Relaxed structures: Sr2HfTiO6

In Sr2HfTiO6, one O atom in 18 (6-fold site) was replaced by N or F. All runs used one cell of 30 atoms, in which the atoms and the lattice relaxed.

N substituting for O (6-fold site) in Sr2HfTiO6 (I4/m), 1 in 18, spin-polarized, relaxed in PBE (VASP):
30
Lattice="-5.6718 0 0 0 -5.6718 0 -2.8359 2.8359 12.2578" pbc="T T T"
O -4.063 -4.516 0.008
O -1.156 -4.063 0.008
O -4.516 -1.609 0.008
O -1.609 -1.156 0.008
Sr -5.672 -2.836 2.025
O -5.672 0 1.975
Sr -2.836 0 2.025
O -2.836 -2.836 2.099
O -1.676 -4.442 4.075
O -4.442 -3.996 4.075
Ti -2.836 -2.836 4.074
O -1.23 -1.676 4.075
O -3.996 -1.23 4.075
Hf -5.672 0 4.052
Sr -5.672 -2.836 6.124
O -2.836 -2.836 6.084
Sr -2.836 0 6.124
N -5.672 0 6.197
Hf -2.836 -2.836 8.172
O -4.515 -1.616 8.187
O -7.288 -1.157 8.187
Ti -5.672 0 8.17
O -4.056 1.157 8.187
O -6.829 1.616 8.187
Sr -5.672 -2.836 10.22
O -5.672 0 10.207
Sr -2.836 0 10.22
O -2.836 -2.836 10.258
Ti -2.836 -2.836 12.254
Hf -5.672 0 12.25

F substituting for O (6-fold site) in Sr2HfTiO6 (I4/m), 1 in 18, spin-polarized, relaxed in PBE (VASP):
30
Lattice="-5.6802 0 0 0 -5.6802 0 -2.8401 2.8401 12.2721" pbc="T T T"
Hf -2.84 -2.84 0.056
Sr -5.68 -2.84 2.025
O -5.68 0 1.982
Sr -2.84 0 2.025
O -2.84 -2.84 2.111
Hf -5.68 0 3.954
O -1.65 -4.453 4.131
O -4.453 -4.03 4.131
Ti -2.84 -2.84 4.122
O -1.227 -1.65 4.131
O -4.03 -1.227 4.131
Sr -5.68 -2.84 6.127
O -2.84 -2.84 6.097
F -5.68 0 6.149
Sr -2.84 0 6.127
O -4.506 -1.58 8.15
O -7.26 -1.174 8.15
O -4.1 1.174 8.15
O -6.854 1.58 8.15
Hf -2.84 -2.84 8.16
Ti -5.68 0 8.349
Sr -5.68 -2.84 10.25
O -2.84 -2.84 10.24
O -5.68 0 10.21
Sr -2.84 0 10.25
Ti -2.84 -2.84 12.214
O -6.909 -1.669 12.264
O -4.011 -1.229 12.264
O -7.349 1.229 12.264
O -4.451 1.669 12.264
